KAg2PCl6 (R3)

This crystal was built from KAg2SbCl6 (R3) by replacing Sb by P.

Method
The geometry is from PBEsol (VASP, 450 eV cutoff) under symmetry constraints. Single-point runs followed with the hybrid HSE06 (VASP). Values from the machine-learned potential PET-MAD-S 1.6 follow a separate relaxation.

Computing times, on virtual CPUs of a shared Intel Xeon server
Method | k-points | One run
PBEsol (VASP) | 4×4×4 | not given
r2SCAN (GPAW) | 4×4×4 | 3.8 min on 8 CPUs
TASK (GPAW) | 4×4×4 | 3.9 min on 2 CPUs
M06-HF (VASP) | 3×3×3 | not given
HSE06 (VASP) | 3×3×3 | not given
PET-MAD-S 1.6 | n/a | under 1 s on 1 CPU
One run is the wall time to compute the 10-atom cell from scratch, at fixed geometry with those k-points, plus any analysis of its bands, orbitals and charges, which differs between methods.

The formation energy's elemental references include orthorhombic P.

Structure
The crystal is trigonal (R3). Its primitive cell in POSCAR format:
KAg2PCl6
1.0
3.4298 1.9802 6.6188
-3.4298 1.9802 6.6188
0 -3.9604 6.6188
Cl K Ag P
6 1 2 1
Direct
0.5693 0.8598 0.2302
0.8598 0.2302 0.5693
0.2302 0.5693 0.8598
0.4491 0.1189 0.6541
0.1189 0.6541 0.4491
0.6541 0.4491 0.1189
0.9934 0.9934 0.9934
0.8197 0.8197 0.8197
0.2221 0.2221 0.2221
0.4676 0.4676 0.4676

Properties
Band gap (eV): PBEsol gives 2.67, HSE06 gives 4.04
Formation energy (eV/atom): PBEsol gives −0.786, PET-MAD-S 1.6 gives −0.936
Volume per atom (Å³): PBEsol gives 26.97, PET-MAD-S 1.6 gives 28.00
Bulk modulus (GPa): PET-MAD-S 1.6 gives 9

In PBEsol the gap is direct; the valence edge is mainly Ag d and Cl p; the conduction edge is mainly P p and Cl p. M06-HF typically makes a semiconductor's gap 4.5 eV too wide. The hybrid M06-HF in the program VASP disagrees on the band gap, giving 9.21 eV. Local-orbital WC in the program SIESTA has no result, as its relaxation didn't settle in 14 steps.

Stability
At 0 K, PET-MAD-S 1.6 finds a vibration that is very soft or unstable.